Crystal record: Y2Pd2PBiO2 (P4mm)

This crystal was modelled from La2Pd2PAsO2 (P4mm) by replacing As by Bi, then replacing La by Y.

We optimised the atoms and lattice with plane-wave r2SCAN in our DFT code, keeping the symmetry. For comparison we relaxed it with the hybrid HSE06 (our DFT code) and PBEsol (our DFT code).

Computing times, on virtual CPUs of a shared Intel Xeon server
Method | k-points | One run
r2SCAN (our DFT code) | 9×9×4 | 3.5 min on 1 CPU
PBEsol (our DFT code) | 9×9×4 | 2.8 min on 1 CPU
mBEEF (VASP) | 9×9×4 | not given
r2SCAN+D3(BJ)-ATM (our DFT code) | 9×9×4 | 85 s on 8 CPUs
HSE06 (our DFT code) | 7×7×3 | 4.2 min on 2 CPUs
PBEsol+DMFT (w2dynamics) | 10×10×4 | not given
One run is the wall time to compute the 8-atom cell from scratch, at fixed geometry with those k-points, plus any analysis of its bands, orbitals and charges, which differs between methods. DMFT's k-points and times are for primitive cells, which can have fewer atoms, and one run covers its bands and all the iterations of its loop.

The formation energy's elemental references include orthorhombic P. HSE06 tends to make a metal's bands too wide and its moments too large, so a GGA is often nearer to measurement. The density of states is a broadened average over interpolated bands, and can be 20% or more from the value at the Fermi level itself.

Property | Method and value
Formation energy (eV/atom) | r2SCAN gives −1.945, HSE06 gives −1.916, PBEsol gives −1.843
Volume per atom (Å³) | r2SCAN gives 18.55, HSE06 gives 18.63, PBEsol gives 18.07
Bulk modulus (GPa) | PBEsol gives 72
Density of states at E_F (states/eV per atom) | r2SCAN gives 0.70, HSE06 gives 0.43, PBEsol gives 0.71
Highest phonon at Γ (cm⁻¹) | r2SCAN gives 516, PBEsol gives 517

It has no band gap in r2SCAN. It has none in HSE06 either. The machine-learned potential SevenNet-0 has no result, as it relaxes the parent to another structure. Dynamical mean-field theory (PBEsol+DMFT in w2dynamics; U = 5.2 eV and J = 0.7 eV on Pd d; a static U of 8 eV on O p and 2 eV on P p) describes the paramagnet at 600 K. Such results depend on U and J, and some true Mott insulators stay metals. The paramagnet is a Fermi liquid. It has a mass enhancement of 1.0 and no large unscreened d moment.

At 0 K, r2SCAN finds no imaginary vibration at the zone centre.

The crystal is tetragonal (P4mm). Its primitive cell in extended XYZ format, in Å:
8
Lattice="3.9395 0 0 0 3.9395 0 0 0 9.5638" pbc="T T T"
O 1.97 0 1.08
O 0 1.97 1.08
P 1.97 1.97 7.925
Bi 0 0 4.494
Pd 1.97 0 6.671
Pd 0 1.97 6.671
Y 0 0 9.496
Y 1.97 1.97 2.072